Relaxed structures: CdSiAs2

In CdSiAs2, one As atom in 16 was replaced by N or Cl. All runs used one cell of 32 atoms, in which the atoms and the lattice relaxed.

CdSiAs2 (I-42d), relaxed in r2SCAN+D4:
{"group": "I-42d", "cell": {"a": 5.902, "c": 10.875}, "sites": [["As", "8d", 0.2096, 0.25, 0.625], ["Cd", "4a", 0, 0, 0], ["Si", "4b", 0, 0, 0.5]]}

CdSiAs2 (I-42d), relaxed in r2SCANh:
{"group": "I-42d", "cell": {"a": 5.905, "c": 10.917}, "sites": [["As", "8d", 0.2092, 0.25, 0.625], ["Cd", "4a", 0, 0, 0], ["Si", "4b", 0, 0, 0.5]]}

N substituting for As in CdSiAs2 (I-42d), 1 in 16, relaxed in HSE06:
32
Lattice="5.8432 -5.9037 0.0456 5.8432 5.9037 0.0456 -5.7583 0 10.6236" pbc="T T T"
Si 2.938 -2.865 0.114
Cd 5.752 0.006 0.233
As 4.201 -4.413 1.4
As 1.63 -1.411 1.441
As 7.504 -1.524 1.499
As 3.95 1.472 1.499
Cd 5.781 2.919 2.711
Si 8.816 -0.015 2.76
Cd 5.984 -3.172 2.922
Si 2.644 0.126 2.953
As 4.364 -1.167 3.977
N 1.493 0.932 4.012
As 7.336 1.258 4.058
As 4.465 4.736 4.093
Si 0.342 0.126 5.071
Cd 2.844 2.732 5.148
Cd 3.047 -2.984 5.359
Si 5.855 -0.015 5.356
As -0.965 1.472 6.526
As 1.355 -1.411 6.584
As 1.324 4.38 6.572
As 4.628 1.491 6.671
Cd -2.767 0.006 7.791
Si 0.047 -2.865 7.911
Si 0.111 2.947 8.007
Cd 2.947 0.033 8.099
As 1.561 -4.162 9.195
As -1.387 -1.643 9.324
As 4.457 -1.711 9.37
As 1.51 1.742 9.499
Cd 0.123 -5.87 10.595
Si 2.96 -2.956 10.686

N substituting for As in CdSiAs2 (I-42d), 1 in 16, relaxed in PBEsol:
32
Lattice="5.8043 -5.8665 0.0431 5.8043 5.8665 0.0431 -5.7243 0 10.6056" pbc="T T T"
Si 2.924 -2.843 0.121
Cd 5.715 0.005 0.238
As 4.199 -4.38 1.408
As 1.59 -1.403 1.439
As 7.426 -1.522 1.5
As 3.937 1.464 1.488
Cd 5.727 2.905 2.718
Si 8.755 -0.017 2.751
Cd 5.978 -3.187 2.945
Si 2.631 0.121 2.936
As 4.352 -1.182 3.941
N 1.481 0.947 4.004
As 7.285 1.274 4.047
As 4.414 4.684 4.11
Si 0.331 0.121 5.072
Cd 2.789 2.679 5.107
Cd 3.04 -2.962 5.333
Si 5.816 -0.017 5.343
As -0.975 1.464 6.521
As 1.372 -1.403 6.57
As 4.567 1.486 6.644
As 1.341 4.345 6.551
Cd -2.752 0.005 7.77
Si 0.038 -2.843 7.887
Si 0.11 2.937 8
Cd 2.921 0.049 8.083
As 1.55 -4.152 9.161
As 4.423 -1.666 9.35
As -1.381 -1.609 9.307
As 1.493 1.714 9.496
Cd 0.122 -5.817 10.574
Si 2.932 -2.93 10.657

N substituting for As in CdSiAs2 (I-42d), 1 in 16, relaxed in r2SCAN:
32
Lattice="5.844 -5.9064 0.0439 5.844 5.9064 0.0439 -5.762 0 10.6019" pbc="T T T"
Si 2.941 -2.866 0.115
Cd 5.752 0.008 0.233
As 4.208 -4.412 1.401
As 1.628 -1.413 1.435
As 7.501 -1.524 1.494
As 3.952 1.475 1.494
Cd 5.782 2.921 2.705
Si 8.819 -0.014 2.752
Cd 5.996 -3.179 2.929
Si 2.646 0.122 2.943
As 4.365 -1.173 3.964
N 1.492 0.93 4.003
As 7.336 1.259 4.047
As 4.462 4.734 4.086
Si 0.337 0.122 5.064
Cd 2.832 2.728 5.122
Cd 3.045 -2.985 5.345
Si 5.853 -0.014 5.342
As -0.968 1.475 6.512
As 1.356 -1.413 6.571
As 4.62 1.495 6.649
As 1.326 4.382 6.556
Cd -2.769 0.008 7.773
Si 0.042 -2.866 7.892
Si 0.11 2.95 7.991
Cd 2.946 0.036 8.081
As 1.557 -4.166 9.172
As 4.455 -1.708 9.348
As -1.389 -1.641 9.304
As 1.509 1.74 9.48
Cd 0.119 -5.87 10.571
Si 2.956 -2.956 10.661

N substituting for As in CdSiAs2 (I-42d), 1 in 16, relaxed in r2SCAN+D4:
32
Lattice="5.8239 -5.8864 0.0435 5.8239 5.8864 0.0435 -5.7425 0 10.5495" pbc="T T T"
Si 2.933 -2.855 0.116
Cd 5.732 0.007 0.237
As 4.197 -4.395 1.397
As 1.62 -1.407 1.428
As 7.472 -1.522 1.49
As 3.937 1.471 1.485
Si 8.789 -0.015 2.738
Cd 5.759 2.912 2.694
Cd 5.981 -3.177 2.925
Si 2.639 0.121 2.925
As 4.354 -1.17 3.937
N 1.487 0.93 3.983
As 7.31 1.257 4.027
As 4.443 4.716 4.073
Si 0.334 0.121 5.041
Cd 2.815 2.71 5.085
Cd 3.038 -2.974 5.316
Si 5.832 -0.015 5.316
As 1.353 -1.407 6.538
As -0.964 1.471 6.481
As 1.325 4.364 6.52
As 4.6 1.492 6.614
Cd -2.759 0.007 7.729
Si 0.04 -2.855 7.85
Cd 2.935 0.04 8.043
Si 0.111 2.942 7.954
As 1.553 -4.153 9.12
As 4.439 -1.699 9.302
As -1.385 -1.632 9.258
As 1.502 1.734 9.44
Cd 0.12 -5.846 10.517
Si 2.943 -2.945 10.605

N substituting for As in CdSiAs2 (I-42d), 1 in 16, relaxed in r2SCANh:
32
Lattice="5.8278 -5.8883 0.0441 5.8278 5.8883 0.0441 -5.7456 0 10.5967" pbc="T T T"
Si 2.932 -2.857 0.114
Cd 5.737 0.007 0.233
As 4.194 -4.399 1.398
As 1.626 -1.406 1.434
As 7.483 -1.52 1.493
As 3.941 1.47 1.494
Cd 5.769 2.913 2.702
Si 8.794 -0.015 2.751
Cd 5.975 -3.167 2.922
Si 2.639 0.123 2.943
As 4.353 -1.168 3.965
N 1.488 0.927 4.001
As 7.316 1.254 4.046
As 4.451 4.72 4.082
Si 0.336 0.123 5.06
Cd 2.828 2.721 5.125
Cd 3.035 -2.975 5.345
Si 5.837 -0.015 5.34
As -0.965 1.47 6.509
As 1.349 -1.406 6.569
As 4.61 1.489 6.649
As 1.321 4.368 6.554
Cd -2.761 0.007 7.77
Si 0.043 -2.857 7.889
Si 0.109 2.94 7.987
Cd 2.938 0.035 8.078
As 1.554 -4.152 9.168
As 4.443 -1.705 9.344
As -1.385 -1.637 9.3
As 1.504 1.736 9.475
Cd 0.12 -5.853 10.566
Si 2.949 -2.948 10.657

Cl substituting for As in CdSiAs2 (I-42d), 1 in 16, relaxed in HSE06:
32
Lattice="5.9489 -5.8531 -0.1194 5.9684 5.8728 -0.1075 -6.1694 0.0013 11.281" pbc="T T T"
Cd 0.05 -0.088 0.08
As 4.457 1.414 1.121
As 7.774 -1.533 1.236
As 4.236 -4.471 1.33
As 1.901 -1.444 1.343
Cd 5.791 -2.692 2.509
Cd 6.031 3.004 2.533
Si 8.876 0.025 2.646
Si 2.934 0.333 2.608
As 4.341 -1.119 4.008
As 7.382 1.244 4.036
As 4.427 4.608 4.074
Cl 0.902 1.213 4.817
Cd 2.84 -2.779 5.434
Si 5.86 0.003 5.394
Cd 2.993 3.169 5.733
Si -0.451 -0.016 5.868
As 4.592 1.412 6.844
As 1.005 -1.491 6.983
As 1.043 4.373 6.981
As -1.669 1.487 7.177
Cd 2.828 -0.017 8.223
Si -0.196 -2.973 8.39
Si -0.204 2.898 8.395
Cd -3.298 -0.045 8.605
As 4.297 -1.668 9.65
As 1.386 1.673 9.644
As 1.244 -4.157 9.845
As -1.669 -1.755 9.796
Cd -0.04 -0.062 11.026
Si 2.809 2.902 11.095
Si -3.056 2.898 11.19

Cl substituting for As in CdSiAs2 (I-42d), 1 in 16, relaxed in PBEsol:
32
Lattice="5.9152 -5.7923 -0.1111 5.9382 5.8158 -0.1195 -6.1403 -0.0201 11.2512" pbc="T T T"
Si 2.998 -2.91 -0.045
Cd 0.044 -0.089 0.087
As 4.486 1.401 1.11
As 7.721 -1.538 1.24
As 4.228 -4.423 1.34
As 1.889 -1.376 1.384
Cd 5.782 -2.691 2.538
Cd 6.011 3.002 2.521
Si 8.823 0.028 2.637
Si 2.958 0.395 2.633
As 4.311 -1.121 3.992
As 7.336 1.255 4.021
As 4.381 4.511 4.044
Cl 0.891 1.148 4.72
Cd 2.817 -2.741 5.424
Si 5.834 -0.008 5.379
Cd 2.935 3.063 5.649
Si -0.48 -0.041 5.849
As 4.541 1.379 6.816
As 1.057 4.293 6.94
As 1.007 -1.483 6.966
As -1.698 1.468 7.151
Cd 2.804 -0.021 8.201
Si -0.211 -2.954 8.371
Si -0.205 2.849 8.369
Cd -3.295 -0.069 8.565
As 4.267 -1.644 9.622
As 1.383 1.638 9.634
As 1.221 -4.155 9.826
As -1.668 -1.719 9.778
Cd -0.01 -0.102 10.995
Si -3.03 2.837 11.15

Cl substituting for As in CdSiAs2 (I-42d), 1 in 16, relaxed in r2SCAN:
32
Lattice="5.9484 -5.8451 -0.1196 5.9686 5.8654 -0.112 -6.174 -0.0031 11.2648" pbc="T T T"
Cd 0.046 -0.081 0.082
As 4.47 1.422 1.113
As 7.769 -1.537 1.236
As 4.237 -4.463 1.334
As 1.901 -1.424 1.347
Cd 5.811 -2.714 2.528
Cd 6.038 3.014 2.528
Si 8.874 0.024 2.637
Si 2.96 0.339 2.608
As 4.347 -1.126 4.001
As 7.38 1.244 4.025
As 4.419 4.592 4.062
Cl 0.887 1.214 4.789
Cd 2.833 -2.77 5.424
Si 5.862 0 5.385
Cd 2.971 3.132 5.692
Si -0.466 -0.021 5.861
As 4.584 1.405 6.826
As 1 -1.486 6.97
As 1.047 4.355 6.961
As -1.681 1.484 7.167
Cd 2.821 -0.015 8.208
Si -0.204 -2.97 8.375
Si -0.207 2.89 8.381
Cd -3.306 -0.054 8.59
As 4.293 -1.663 9.631
As 1.381 1.668 9.633
As 1.238 -4.157 9.825
As -1.674 -1.751 9.783
Cd -0.039 -0.072 11.011
Si 2.805 2.903 11.082
Si -3.058 2.891 11.167

Cl substituting for As in CdSiAs2 (I-42d), 1 in 16, relaxed in r2SCAN+D4:
32
Lattice="5.9312 -5.8086 -0.1113 5.9568 5.835 -0.1247 -6.1641 -0.0263 11.2075" pbc="T T T"
Si 3.002 -2.919 -0.046
Cd 0.044 -0.073 0.086
As 4.483 1.422 1.095
As 7.749 -1.532 1.228
As 4.218 -4.433 1.34
As 1.9 -1.38 1.368
Cd 5.813 -2.713 2.526
Cd 6.034 3.015 2.511
Si 8.846 0.026 2.622
Si 2.988 0.377 2.614
As 4.341 -1.125 3.978
As 7.357 1.24 4.003
As 4.388 4.542 4.029
Cl 0.867 1.149 4.72
Cd 2.819 -2.747 5.4
Si 5.854 -0.012 5.359
Cd 2.935 3.043 5.6
Si -0.491 -0.045 5.834
As 4.568 1.38 6.783
As 0.984 -1.488 6.943
As 1.053 4.295 6.901
As -1.69 1.468 7.128
Cd 2.806 -0.019 8.164
Si -0.215 -2.97 8.339
Si -0.21 2.862 8.332
Cd -3.305 -0.08 8.536
As 4.275 -1.659 9.58
As 1.377 1.657 9.59
As -1.677 -1.754 9.741
As 1.228 -4.155 9.779
Cd -0.028 -0.096 10.943
Si -3.048 2.853 11.101

Cl substituting for As in CdSiAs2 (I-42d), 1 in 16, relaxed in r2SCANh:
32
Lattice="5.9305 -5.8289 -0.1204 5.95 5.8487 -0.1115 -6.1556 -0.0017 11.2556" pbc="T T T"
Cd 0.047 -0.082 0.082
As 4.453 1.413 1.111
As 7.746 -1.53 1.232
As 4.223 -4.452 1.332
As 1.894 -1.427 1.344
Cd 5.792 -2.703 2.519
Cd 6.015 3 2.526
Si 8.846 0.025 2.636
Si 2.943 0.338 2.605
As 4.335 -1.123 3.997
As 7.357 1.24 4.022
As 4.405 4.582 4.061
Cl 0.881 1.217 4.794
Cd 2.826 -2.763 5.419
Si 5.843 0 5.38
Cd 2.964 3.128 5.692
Si -0.464 -0.02 5.856
As 4.572 1.402 6.819
As 0.997 -1.483 6.964
As 1.042 4.347 6.958
As -1.674 1.48 7.162
Cd 2.814 -0.014 8.198
Si -0.202 -2.962 8.368
Si -0.207 2.885 8.374
Cd -3.294 -0.051 8.586
As 4.279 -1.659 9.623
As 1.378 1.665 9.622
As 1.235 -4.143 9.818
As -1.668 -1.75 9.774
Cd -0.041 -0.068 10.998
Si 2.795 2.893 11.072
Si -3.05 2.885 11.16
